Relaxed structures: Hf2Co12P7

In Hf2Co12P7, the spins of the Co atoms were started parallel, alternating in sign from one plane of Co to the next, or absent. Indices refer to the conventional cell of the ordered crystal (P-6). The atoms, the lattice and the sizes of the moments relaxed in each state.

Hf2Co12P7 (P-6), spins ferromagnetic, relaxed in PBEsol (VASP):
{"group": "P-6", "cell": {"a": 8.799, "c": 3.483}, "sites": [["Co", "3j", 0.0507, 0.7733, 0], ["Co", "3j", 0.5349, 0.1002, 0], ["Co", "3k", 0.1066, 0.3975, 0.5], ["Co", "3k", 0.3892, 0.2138, 0.5], ["Hf", "1b", 0, 0, 0.5], ["Hf", "1c", "1/3", "2/3", 0], ["P", "1f", "2/3", "1/3", 0.5], ["P", "3j", 0.2603, 0.0432, 0], ["P", "3k", 0.0756, 0.6242, 0.5]]}

Hf2Co12P7 (P-6), spins alternating (0001) planes, relaxed in PBEsol (VASP):
{"group": "P-6", "cell": {"a": 8.799, "c": 3.483}, "sites": [["Co", "3j", 0.1002, 0.5349, 0], ["Co", "3j", 0.2774, 0.2267, 0], ["Co", "3k", 0.1754, 0.7862, 0.5], ["Co", "3k", 0.3975, 0.1066, 0.5], ["Hf", "1b", 0, 0, 0.5], ["Hf", "1e", "2/3", "1/3", 0], ["P", "1d", "1/3", "2/3", 0.5], ["P", "3j", 0.0432, 0.2603, 0], ["P", "3k", 0.4514, 0.3758, 0.5]]}

Hf2Co12P7 (P-6), no spin, relaxed in PBEsol (VASP):
{"group": "P-6", "cell": {"a": 8.803, "c": 3.477}, "sites": [["Co", "3j", 0.0497, 0.7742, 0], ["Co", "3j", 0.5347, 0.0997, 0], ["Co", "3k", 0.1083, 0.3982, 0.5], ["Co", "3k", 0.3887, 0.213, 0.5], ["Hf", "1b", 0, 0, 0.5], ["Hf", "1c", "1/3", "2/3", 0], ["P", "1f", "2/3", "1/3", 0.5], ["P", "3j", 0.2611, 0.0427, 0], ["P", "3k", 0.0742, 0.6229, 0.5]]}
